Relaxed structures: RuAl2B6

One point defect at a time was put into RuAl2B6: B vacancy; Al vacancy; B-on-Al antisite. The perfect cell has 36 atoms. Its lattice was held, and the atoms relaxed.

A neutral B vacancy in RuAl2B6 (R-3m), 36-atom cell, relaxed in PBE:
35
Lattice="0 6.0173 3.294 -5.2112 -3.0087 3.294 5.2112 -3.0087 3.294" pbc="T T T"
Ru -2.331 -1.028 1.647
Ru -0.317 2.459 1.647
Ru 2.368 -1.382 1.737
Al 0.034 -0.067 1.824
B -1.744 -3.029 3.348
B 1.771 0.058 3.294
B -3.506 0.01 3.371
B 0.885 1.544 3.377
B -1.741 3.018 3.362
B 1.757 3.053 3.367
B -0.95 -1.521 3.456
B -1.759 0.001 3.513
B -0.88 1.505 3.508
Al 2.53 -1.509 4.764
Al 0.094 -2.945 4.865
Ru 0.224 -0.145 4.851
Al 2.645 1.427 4.923
Al -2.692 -1.509 4.958
Al -2.647 1.533 4.981
Al 0.009 3.122 5.017
B -0.862 -4.522 6.374
B 1.764 2.93 6.425
B 3.486 2.99 6.369
B 0.879 -4.512 6.519
B -1.711 -2.975 6.505
B -0.84 -1.465 6.515
B 0.855 1.488 6.534
B 4.367 1.481 6.511
B 0.867 -1.487 6.596
B -1.732 0.008 6.588
B 1.733 0.008 6.599
B -4.327 1.511 6.58
B -0.887 1.472 6.588
B -3.465 3.009 6.577
Al 0.046 -0.021 8.195

A neutral Al vacancy in RuAl2B6 (R-3m), 36-atom cell, relaxed in PBE:
{"group": "R3m", "cell": {"a": 10.422, "c": 9.882}, "sites": [["Al", "3a", 0, 0, 0.1653], ["Al", "9b", 0.001, 0.5005, 0.8332], ["Al", "9b", 0.1766, 0.3531, 0.4987], ["B", "18c", 0.0002, 0.3353, 0.663], ["B", "18c", 0.1653, 0.0001, 0.0015], ["B", "18c", 0.1659, 0.4974, 0.3299], ["B", "18c", 0.166, 0.0005, 0.3393], ["Ru", "3a", 0, 0, 0.5181], ["Ru", "9b", 0.0238, 0.5119, 0.4947]]}

A neutral B-on-Al antisite in RuAl2B6 (R-3m), 36-atom cell, relaxed in PBE:
{"group": "R3m", "cell": {"a": 10.422, "c": 9.882}, "sites": [["Al", "3a", 0, 0, 0.2165], ["Al", "9b", 0.0067, 0.5034, 0.8308], ["Al", "9b", 0.1719, 0.3437, 0.4893], ["B", "3a", 0, 0, 0.0167], ["B", "18c", 0.0006, 0.1659, 0.9778], ["B", "18c", 0.0009, 0.3309, 0.9911], ["B", "18c", 0.1647, 0.497, 0.0096], ["B", "18c", 0.1652, 0.4963, 0.3267], ["Ru", "3a", 0, 0, 0.5212], ["Ru", "9b", 0.0188, 0.5094, 0.4847]]}
